Relaxed structures: PbO

In PbO, one Pb atom in 16 was replaced by Ni, As or Nb. All runs used one cell of 32 atoms, in which the atoms and the lattice relaxed.

Ni substituting for Pb in PbO (P4/nmm), 1 in 16, relaxed in r2SCAN+rVV10 (VASP):
{"group": "I4mm", "cell": {"a": 11.183, "c": 10.04}, "sites": [["Ni", "2a", 0, 0, 0.8583], ["O", "8c", 0.1178, 0.1178, 0.8754], ["O", "8c", 0.1255, 0.1255, 0.3637], ["O", "16e", 0.1256, 0.3729, 0.8736], ["Pb", "2a", 0, 0, 0.2444], ["Pb", "4b", 0, 0.5, 0.2549], ["Pb", "8c", 0.2448, 0.2448, 0.7519], ["Pb", "8d", 0, 0.2448, 0.4884], ["Pb", "8d", 0, 0.2516, 0.9952]]}

Ni substituting for Pb in PbO (P4/nmm), 1 in 16, relaxed in rev-vdW-DF2 (VASP):
{"group": "I4mm", "cell": {"a": 11.291, "c": 10.154}, "sites": [["Ni", "2a", 0, 0, 0.8601], ["O", "8c", 0.1171, 0.1171, 0.8773], ["O", "8c", 0.1256, 0.1256, 0.3618], ["O", "16e", 0.1255, 0.3727, 0.8737], ["Pb", "2a", 0, 0, 0.2433], ["Pb", "4b", 0, 0.5, 0.2558], ["Pb", "8c", 0.2441, 0.2441, 0.7527], ["Pb", "8d", 0, 0.2444, 0.4864], ["Pb", "8d", 0, 0.252, 0.9956]]}

As substituting for Pb in PbO (P4/nmm), 1 in 16, relaxed in r2SCAN+rVV10 (VASP):
32
Lattice="7.4325 0.0077 4.8926 0 8.5034 4.9055 0 -8.488 4.8797" pbc="T T T"
Pb 3.7 -2.038 3.703
Pb 3.714 2.083 3.697
Pb 0.045 6.297 3.743
O 0.027 -4.221 4.734
O 3.732 0.016 4.831
O 5.619 -2.064 5.039
O 1.846 2.111 5.007
O 5.653 2.054 5.024
O 1.846 -2.061 5.059
O 1.846 6.199 5.063
O 1.846 -6.425 5.208
Pb 1.846 -4.102 6.133
Pb 5.598 0 6.125
Pb 1.846 4.202 6.102
Pb 1.846 0.046 6.151
Pb 7.427 -6.262 8.56
Pb 3.646 -2.191 8.623
Pb 7.424 -2.03 8.595
Pb 7.409 2.091 8.589
Pb 3.697 2.233 8.573
O 3.771 -4.31 9.632
O 7.352 4.186 9.645
O 3.664 4.283 9.64
O 0.364 0.029 9.678
O 3.328 0.029 9.678
O 7.392 0.023 9.723
O 5.504 -2.056 9.931
O 5.47 2.062 9.916
As 1.846 0.324 10.662
Pb 5.585 -4.233 10.97
Pb 5.526 0.008 11.017
Pb 5.539 4.262 10.983

As substituting for Pb in PbO (P4/nmm), 1 in 16, relaxed in rev-vdW-DF2 (VASP):
32
Lattice="7.5372 0.0015 4.9186 0 8.5579 4.9207 0 -8.555 4.9166" pbc="T T T"
Pb -0.001 -6.324 3.7
Pb 3.753 -2.062 3.731
Pb 3.763 2.092 3.721
Pb 0.05 6.334 3.758
O 0.026 -4.253 4.774
O 3.786 0.01 4.865
O 1.872 2.116 5.035
O 5.728 2.07 5.043
O 1.872 -2.082 5.087
O 5.701 -2.088 5.061
O 1.872 6.284 5.115
O 1.872 -6.491 5.237
Pb 5.677 -0.001 6.15
Pb 1.872 4.231 6.136
Pb 1.872 -4.146 6.166
Pb 1.872 0.038 6.185
Pb 7.527 -2.061 8.649
Pb 7.517 2.094 8.639
Pb 3.744 2.234 8.621
Pb 3.693 -2.221 8.675
O 3.807 -4.35 9.701
O 0.352 0.016 9.697
O 3.391 0.016 9.697
O 7.473 4.207 9.703
O 3.717 4.305 9.694
O 7.494 0.012 9.783
O 5.579 -2.086 9.979
O 5.552 2.071 9.961
As 1.872 0.263 10.697
Pb 5.66 -4.275 11.032
Pb 5.62 4.282 11.034
Pb 5.603 0.001 11.068

Nb substituting for Pb in PbO (P4/nmm), 1 in 16, relaxed in r2SCAN+rVV10 (VASP):
{"group": "I4mm", "cell": {"a": 11.307, "c": 9.65}, "sites": [["Nb", "2a", 0, 0, 0.8134], ["O", "8c", 0.118, 0.118, 0.8667], ["O", "8c", 0.1246, 0.1246, 0.3694], ["O", "16e", 0.1257, 0.3725, 0.8747], ["Pb", "2a", 0, 0, 0.2429], ["Pb", "4b", 0, 0.5, 0.2521], ["Pb", "8c", 0.2479, 0.2479, 0.248], ["Pb", "8d", 0, 0.2403, 0.5019], ["Pb", "8d", 0, 0.2597, 0.9994]]}

Nb substituting for Pb in PbO (P4/nmm), 1 in 16, relaxed in rev-vdW-DF2 (VASP):
{"group": "I4mm", "cell": {"a": 11.434, "c": 9.681}, "sites": [["Nb", "2a", 0, 0, 0.8151], ["O", "8c", 0.1172, 0.1172, 0.8659], ["O", "8c", 0.1246, 0.1246, 0.3691], ["O", "16e", 0.1257, 0.3724, 0.875], ["Pb", "2a", 0, 0, 0.2427], ["Pb", "4b", 0, 0.5, 0.2524], ["Pb", "8c", 0.2479, 0.2479, 0.2483], ["Pb", "8d", 0, 0.2401, 0.5018], ["Pb", "8d", 0, 0.2594, 0.9991]]}
